Relaxed structures: SOCl2

Hydrostatic pressure was applied to SOCl2. The atoms and the lattice relaxed at each pressure.

SOCl2 (P21/m), relaxed in optB88-vdW (SIESTA) (doubtful: it relaxed to a cell whose proportions differ from the given one's by over 8%):
{"group": "P2_1/m", "cell": {"a": 3.872, "b": 10.357, "c": 4.168, "beta": 95.21}, "sites": [["Cl", "4f", 0.2836, 0.5901, 0.2678], ["O", "2e", 0.143, 0.25, 0.2213], ["S", "2e", 0.0794, 0.25, 0.8654]]}

SOCl2 (P21/m), at 1 GPa, relaxed in r2SCAN+D3(BJ) (our DFT code):
{"group": "P2_1/m", "cell": {"a": 4.147, "b": 10.037, "c": 4.274, "beta": 94.81}, "sites": [["Cl", "4f", 0.2794, 0.5922, 0.2615], ["O", "2e", 0.1187, 0.25, 0.1815], ["S", "2e", 0.0463, 0.25, 0.8461]]}

SOCl2 (P21/m), at 1 GPa, relaxed in rVV10 (our DFT code):
{"group": "P2_1/m", "cell": {"a": 4.037, "b": 10.187, "c": 4.255, "beta": 95.16}, "sites": [["Cl", "4f", 0.2828, 0.5903, 0.2646], ["O", "2e", 0.1303, 0.25, 0.1944], ["S", "2e", 0.0591, 0.25, 0.8522]]}

SOCl2 (P21/m), at 1 GPa, relaxed in HSE06+D3(BJ) (our DFT code):
{"group": "P2_1/m", "cell": {"a": 4.225, "b": 9.939, "c": 4.278, "beta": 94.76}, "sites": [["Cl", "4f", 0.2796, 0.5933, 0.2605], ["O", "2e", 0.1105, 0.25, 0.1743], ["S", "2e", 0.0367, 0.25, 0.8413]]}

SOCl2 (P21/m), at 2 GPa, relaxed in r2SCAN+D3(BJ) (our DFT code):
{"group": "P2_1/m", "cell": {"a": 4.036, "b": 9.894, "c": 4.207, "beta": 94.83}, "sites": [["Cl", "4f", 0.278, 0.5902, 0.2624], ["O", "2e", 0.1273, 0.25, 0.191], ["S", "2e", 0.0563, 0.25, 0.8498]]}

SOCl2 (P21/m), at 2 GPa, relaxed in rVV10 (our DFT code):
{"group": "P2_1/m", "cell": {"a": 3.949, "b": 10.051, "c": 4.199, "beta": 95.03}, "sites": [["Cl", "4f", 0.2807, 0.5884, 0.2652], ["O", "2e", 0.1381, 0.25, 0.2022], ["S", "2e", 0.0689, 0.25, 0.8554]]}

SOCl2 (P21/m), at 2 GPa, relaxed in HSE06+D3(BJ) (our DFT code):
{"group": "P2_1/m", "cell": {"a": 4.098, "b": 9.792, "c": 4.205, "beta": 94.8}, "sites": [["Cl", "4f", 0.2787, 0.5912, 0.2614], ["O", "2e", 0.1192, 0.25, 0.1845], ["S", "2e", 0.0467, 0.25, 0.8451]]}

SOCl2 (P21/m), at 4 GPa, relaxed in r2SCAN+D3(BJ) (our DFT code):
{"group": "P2_1/m", "cell": {"a": 3.884, "b": 9.712, "c": 4.12, "beta": 94.78}, "sites": [["Cl", "4f", 0.2763, 0.5877, 0.2634], ["O", "2e", 0.1384, 0.25, 0.204], ["S", "2e", 0.0701, 0.25, 0.8553]]}

SOCl2 (P21/m), at 4 GPa, relaxed in rVV10 (our DFT code):
{"group": "P2_1/m", "cell": {"a": 3.828, "b": 9.863, "c": 4.119, "beta": 94.81}, "sites": [["Cl", "4f", 0.2781, 0.5859, 0.2659], ["O", "2e", 0.1486, 0.25, 0.2134], ["S", "2e", 0.0825, 0.25, 0.8599]]}

SOCl2 (P21/m), at 4 GPa, relaxed in HSE06+D3(BJ) (our DFT code):
{"group": "P2_1/m", "cell": {"a": 3.931, "b": 9.603, "c": 4.111, "beta": 94.74}, "sites": [["Cl", "4f", 0.2772, 0.5885, 0.2626], ["O", "2e", 0.1309, 0.25, 0.1978], ["S", "2e", 0.0608, 0.25, 0.8502]]}

SOCl2 (P21/m), at 4 GPa, relaxed in optB88-vdW (SIESTA) (doubtful: it relaxed to a cell whose proportions differ from the given one's by over 8%):
{"group": "P2_1/m", "cell": {"a": 3.658, "b": 9.975, "c": 4.048, "beta": 94.3}, "sites": [["Cl", "4f", 0.2767, 0.5848, 0.2664], ["O", "2e", 0.1648, 0.25, 0.2387], ["S", "2e", 0.11, 0.25, 0.8732]]}
